Relaxed structures: CdInGaSe2Te2

One point defect at a time was put into CdInGaSe2Te2: Ga-on-In antisite; Te vacancy. The perfect cell has 35 atoms. Its lattice was held, and the atoms relaxed.

CdInGaSe2Te2 (C2), relaxed in r2SCAN+D4:
{"group": "C2", "cell": {"a": 8.518, "b": 11.398, "c": 6.122, "beta": 133.33}, "sites": [["Cd", "2a", 0, 0.9989, 0], ["Ga", "2b", 0, 0.2629, 0.5], ["In", "2a", 0, 0.5011, 0], ["Se", "4c", 0.2362, 0.363, 0.9819], ["Te", "4c", 0.2322, 0.6493, 0.498]]}

A neutral Ga-on-In antisite in CdInGaSe2Te2 (C2), 35-atom cell, relaxed in HSE06:
{"group": "C2", "cell": {"a": 19.495, "b": 11.496, "c": 13.56, "beta": 133.22}, "sites": [["Cd", "2b", 0, 0.5992, 0.5], ["Cd", "4c", 0.1011, 0.0967, 0.3027], ["Cd", "4c", 0.2008, 0.6016, 0.1002], ["Ga", "2a", 0, 0.3629, 0], ["Ga", "2b", 0, 0.0993, 0.5], ["Ga", "4c", 0.1013, 0.8662, 0.7975], ["Ga", "4c", 0.1962, 0.3608, 0.5948], ["In", "4c", 0.099, 0.6028, 0.2988], ["In", "4c", 0.2002, 0.0997, 0.1011], ["Se", "4c", 0.0378, 0.9727, 0.3966], ["Se", "4c", 0.0558, 0.4651, 0.4037], ["Se", "4c", 0.1408, 0.4671, 0.1909], ["Se", "4c", 0.1615, 0.9618, 0.212], ["Se", "4c", 0.2432, 0.9646, 0.9941], ["Te", "4c", 0.0474, 0.7515, 0.9025], ["Te", "4c", 0.053, 0.2447, 0.896], ["Te", "4c", 0.1392, 0.2382, 0.6914], ["Te", "4c", 0.1546, 0.7474, 0.6947], ["Te", "4c", 0.2461, 0.7477, 0.5052]]}

A neutral Ga-on-In antisite in CdInGaSe2Te2 (C2), 35-atom cell, relaxed in PBEsol:
{"group": "C2", "cell": {"a": 19.123, "b": 11.369, "c": 13.321, "beta": 133.17}, "sites": [["Cd", "2b", 0, 0.5999, 0.5], ["Cd", "4c", 0.1013, 0.0972, 0.3028], ["Cd", "4c", 0.2005, 0.6015, 0.0996], ["Ga", "2a", 0, 0.3622, 0], ["Ga", "2b", 0, 0.0994, 0.5], ["Ga", "4c", 0.1014, 0.8657, 0.7982], ["Ga", "4c", 0.1959, 0.3604, 0.5944], ["In", "4c", 0.099, 0.6033, 0.2988], ["In", "4c", 0.2003, 0.1, 0.1013], ["Se", "4c", 0.0421, 0.9695, 0.4013], ["Se", "4c", 0.0508, 0.4618, 0.3982], ["Se", "4c", 0.1454, 0.4634, 0.1961], ["Se", "4c", 0.1572, 0.9582, 0.2075], ["Se", "4c", 0.2483, 0.9608, 0.9999], ["Te", "4c", 0.0467, 0.755, 0.9078], ["Te", "4c", 0.0537, 0.2481, 0.8911], ["Te", "4c", 0.1384, 0.241, 0.6959], ["Te", "4c", 0.1553, 0.7511, 0.6901], ["Te", "4c", 0.2453, 0.7514, 0.51]]}

A neutral Ga-on-In antisite in CdInGaSe2Te2 (C2), 35-atom cell, relaxed in r2SCAN:
{"group": "C2", "cell": {"a": 19.469, "b": 11.461, "c": 13.561, "beta": 133.27}, "sites": [["Cd", "2b", 0, 0.5993, 0.5], ["Cd", "4c", 0.1012, 0.0963, 0.3028], ["Cd", "4c", 0.2007, 0.6016, 0.0999], ["Ga", "2a", 0, 0.3626, 0], ["Ga", "2b", 0, 0.0992, 0.5], ["Ga", "4c", 0.1014, 0.8663, 0.7976], ["Ga", "4c", 0.1959, 0.3605, 0.5945], ["In", "4c", 0.099, 0.6028, 0.2988], ["In", "4c", 0.2003, 0.0995, 0.1013], ["Se", "4c", 0.0382, 0.9724, 0.3973], ["Se", "4c", 0.055, 0.4645, 0.4029], ["Se", "4c", 0.1413, 0.4665, 0.1913], ["Se", "4c", 0.1612, 0.9609, 0.2118], ["Se", "4c", 0.2442, 0.9638, 0.9951], ["Te", "4c", 0.0474, 0.7527, 0.9032], ["Te", "4c", 0.0529, 0.2453, 0.8952], ["Te", "4c", 0.139, 0.2387, 0.6918], ["Te", "4c", 0.1546, 0.7484, 0.694], ["Te", "4c", 0.2462, 0.7486, 0.5061]]}

A neutral Ga-on-In antisite in CdInGaSe2Te2 (C2), 35-atom cell, relaxed in r2SCAN+D4:
{"group": "C2", "cell": {"a": 19.327, "b": 11.398, "c": 13.477, "beta": 133.26}, "sites": [["Cd", "2b", 0, 0.5995, 0.5], ["Cd", "4c", 0.1014, 0.0963, 0.3029], ["Cd", "4c", 0.2005, 0.6017, 0.0996], ["Ga", "2a", 0, 0.3625, 0], ["Ga", "2b", 0, 0.0991, 0.5], ["Ga", "4c", 0.1014, 0.8663, 0.7978], ["Ga", "4c", 0.1957, 0.3604, 0.5941], ["In", "4c", 0.099, 0.6029, 0.2988], ["In", "4c", 0.2004, 0.0994, 0.1013], ["Se", "4c", 0.0395, 0.9715, 0.3987], ["Se", "4c", 0.0535, 0.4636, 0.401], ["Se", "4c", 0.1426, 0.4656, 0.1928], ["Se", "4c", 0.1602, 0.9599, 0.2106], ["Se", "4c", 0.2456, 0.9626, 0.9969], ["Te", "4c", 0.047, 0.7538, 0.9042], ["Te", "4c", 0.0532, 0.2461, 0.8942], ["Te", "4c", 0.1387, 0.2394, 0.6928], ["Te", "4c", 0.155, 0.7494, 0.6932], ["Te", "4c", 0.2458, 0.7498, 0.5071]]}

A neutral Te vacancy in CdInGaSe2Te2 (C2), 35-atom cell, relaxed in HSE06:
34
Lattice="-8.6323 5.7478 -4.5275 -8.6323 -5.7478 -4.5275 -4.1806 -5.7478 8.9659" pbc="T T T"
Se -10.967 3.916 -5.01
Se -15.149 -1.564 -4.615
Se -10.724 -1.519 -4.441
Cd -13.001 -0.285 -3.978
Te -12.94 -4.165 -2.397
Te -8.529 -4.214 -2.36
Te -17.07 -4.025 -2.262
Ga -10.711 -2.778 -2.327
Te -8.641 1.796 -2.328
Ga -6.348 3.123 -2.301
Se -15 -1.575 -0.176
Se -10.768 -1.529 -0.229
Se -15.068 -7.175 -0.125
Cd -12.785 -5.83 -0.089
In -4.274 -0.109 -0.123
In -8.6 -5.697 0.007
In -12.906 -0.007 -0.013
Cd -8.587 0.054 -0.033
Se -10.629 -7.358 0.097
Se -6.446 -1.572 0.066
In -16.807 -5.137 0.364
Ga -15.241 -3.104 1.765
Te -12.774 -4.049 2.123
Te -8.738 -3.978 2.21
Ga -10.695 -8.5 2.253
Te -4.196 -3.948 2.331
Ga -6.498 -2.599 2.276
Cd -12.861 -0.292 4.346
Se -10.741 -7.287 4.37
In -12.803 -5.658 4.416
Cd -8.534 -5.745 4.42
Se -10.32 -1.161 4.767
Te -8.334 -4.065 6.698
Te -4.33 -4.117 6.763

A neutral Te vacancy in CdInGaSe2Te2 (C2), 35-atom cell, relaxed in PBEsol:
34
Lattice="-8.4686 5.6843 -4.4391 -8.4686 -5.6843 -4.4391 -4.1132 -5.6843 8.8136" pbc="T T T"
Se -10.742 3.826 -4.851
Se -14.859 -1.581 -4.457
Se -10.531 -1.53 -4.437
Cd -12.741 -0.242 -3.921
Te -12.775 -4.082 -2.327
Te -8.315 -4.146 -2.339
Ga -10.517 -2.745 -2.294
Te -8.561 1.815 -2.257
Te -16.688 -3.959 -2.208
Ga -6.24 3.077 -2.247
Se -14.737 -1.592 -0.226
Se -10.562 -1.552 -0.165
Cd -12.547 -5.748 -0.064
In -4.201 -0.11 -0.112
Se -14.783 -7.135 -0.037
In -8.452 -5.625 0.02
Se -6.353 -1.6 0.008
In -12.673 0.005 -0.011
Cd -8.435 0.053 -0.025
Se -10.45 -7.32 0.06
In -16.507 -5.089 0.412
Ga -14.949 -3.078 1.755
Te -12.45 -3.942 2.089
Ga -10.503 -8.418 2.24
Te -8.659 -3.891 2.203
Ga -6.386 -2.57 2.245
Te -4.049 -3.848 2.27
Cd -12.645 -0.298 4.275
Se -10.529 -7.25 4.382
Cd -8.383 -5.68 4.353
In -12.561 -5.588 4.351
Se -10.135 -1.188 4.631
Te -8.122 -3.986 6.583
Te -4.332 -4.033 6.665

A neutral Te vacancy in CdInGaSe2Te2 (C2), 35-atom cell, relaxed in r2SCAN:
34
Lattice="-8.6259 5.7307 -4.5119 -8.6259 -5.7307 -4.5119 -4.1872 -5.7307 8.9534" pbc="T T T"
Se -10.966 3.891 -4.976
Se -15.131 -1.555 -4.592
Se -10.717 -1.513 -4.448
Cd -12.984 -0.261 -3.98
Te -8.524 -4.199 -2.36
Te -12.948 -4.14 -2.379
Ga -10.71 -2.767 -2.329
Te -8.648 1.802 -2.314
Ga -6.348 3.113 -2.293
Te -17.056 -4.022 -2.239
Se -14.998 -1.58 -0.166
Se -10.763 -1.532 -0.225
Se -15.06 -7.157 -0.102
Cd -12.777 -5.809 -0.076
In -4.281 -0.109 -0.119
In -8.6 -5.676 0.017
In -12.902 -0.007 -0.004
Cd -8.586 0.05 -0.029
Se -10.628 -7.344 0.11
Se -6.452 -1.583 0.056
In -16.811 -5.126 0.402
Ga -15.236 -3.098 1.785
Te -12.755 -4.019 2.128
Te -8.748 -3.952 2.222
Ga -10.689 -8.484 2.267
Te -4.188 -3.917 2.327
Ga -6.5 -2.587 2.279
Cd -12.872 -0.311 4.349
Se -10.729 -7.281 4.39
Cd -8.532 -5.729 4.421
In -12.791 -5.644 4.418
Se -10.326 -1.173 4.751
Te -8.331 -4.041 6.692
Te -4.341 -4.1 6.762

A neutral Te vacancy in CdInGaSe2Te2 (C2), 35-atom cell, relaxed in r2SCAN+D4:
34
Lattice="-8.5649 5.699 -4.4747 -8.5649 -5.699 -4.4747 -4.1659 -5.699 8.8957" pbc="T T T"
Se -10.895 3.851 -4.918
Se -15.019 -1.543 -4.534
Se -10.641 -1.503 -4.443
Cd -12.882 -0.224 -3.971
Te -12.878 -4.111 -2.355
Te -8.452 -4.172 -2.347
Ga -10.639 -2.75 -2.323
Te -8.606 1.805 -2.288
Ga -6.304 3.095 -2.267
Te -16.925 -4.005 -2.203
Se -14.901 -1.583 -0.168
Se -10.692 -1.535 -0.212
Se -14.958 -7.125 -0.069
Cd -12.687 -5.772 -0.063
In -4.261 -0.113 -0.117
In -8.544 -5.639 0.026
Se -6.417 -1.595 0.036
In -12.819 -0.006 0.002
Cd -8.531 0.047 -0.024
Se -10.555 -7.316 0.112
In -16.706 -5.103 0.434
Ga -15.139 -3.09 1.789
Te -12.648 -3.975 2.124
Te -8.714 -3.915 2.219
Ga -10.617 -8.444 2.271
Te -4.145 -3.875 2.315
Ga -6.462 -2.57 2.269
Cd -12.799 -0.323 4.326
Se -10.654 -7.255 4.398
Cd -8.477 -5.697 4.399
In -12.699 -5.609 4.397
Se -10.258 -1.175 4.711
Te -4.333 -4.071 6.723
Te -8.262 -4.009 6.655
